Relaxed structures: Ni2In

In Ni2In at 6 GPa, every Ni atom was replaced by Cu or Ag. Each began in the structure of Ni2In, and the atoms and the lattice relaxed at 6 GPa within its symmetry.

Ni2In (P63/mmc), at 6 GPa, relaxed in revTPSS (VASP):
{"group": "P6_3/mmc", "cell": {"a": 4.205, "c": 5.084}, "sites": [["In", "2d", "1/3", "2/3", 0.75], ["Ni", "2a", 0, 0, 0], ["Ni", "2c", "1/3", "2/3", 0.25]]}

Ni2In (P63/mmc), at 6 GPa, relaxed in AM05 (SIESTA):
{"group": "P6_3/mmc", "cell": {"a": 4.224, "c": 5.108}, "sites": [["In", "2d", "1/3", "2/3", 0.75], ["Ni", "2a", 0, 0, 0], ["Ni", "2c", "1/3", "2/3", 0.25]]}

Cu2In (P63/mmc), at 6 GPa, relaxed in PBE (GPAW):
{"group": "P6_3/mmc", "cell": {"a": 4.398, "c": 5.274}, "sites": [["Cu", "2a", 0, 0, 0], ["Cu", "2c", "1/3", "2/3", 0.25], ["In", "2d", "1/3", "2/3", 0.75]]}

Cu2In (P63/mmc), at 6 GPa, relaxed in AM05 (SIESTA):
{"group": "P6_3/mmc", "cell": {"a": 4.347, "c": 5.215}, "sites": [["Cu", "2a", 0, 0, 0], ["Cu", "2c", "1/3", "2/3", 0.25], ["In", "2d", "1/3", "2/3", 0.75]]}

Ag2In (P63/mmc), at 6 GPa, relaxed in PBE (GPAW):
{"group": "P6_3/mmc", "cell": {"a": 4.725, "c": 5.712}, "sites": [["Ag", "2a", 0, 0, 0], ["Ag", "2c", "1/3", "2/3", 0.25], ["In", "2d", "1/3", "2/3", 0.75]]}

Ag2In (P63/mmc), at 6 GPa, relaxed in revTPSS (VASP):
{"group": "P6_3/mmc", "cell": {"a": 4.648, "c": 5.605}, "sites": [["Ag", "2a", 0, 0, 0], ["Ag", "2c", "1/3", "2/3", 0.25], ["In", "2d", "1/3", "2/3", 0.75]]}

Ag2In (P63/mmc), at 6 GPa, relaxed in AM05 (SIESTA):
{"group": "P6_3/mmc", "cell": {"a": 4.671, "c": 5.643}, "sites": [["Ag", "2a", 0, 0, 0], ["Ag", "2c", "1/3", "2/3", 0.25], ["In", "2d", "1/3", "2/3", 0.75]]}
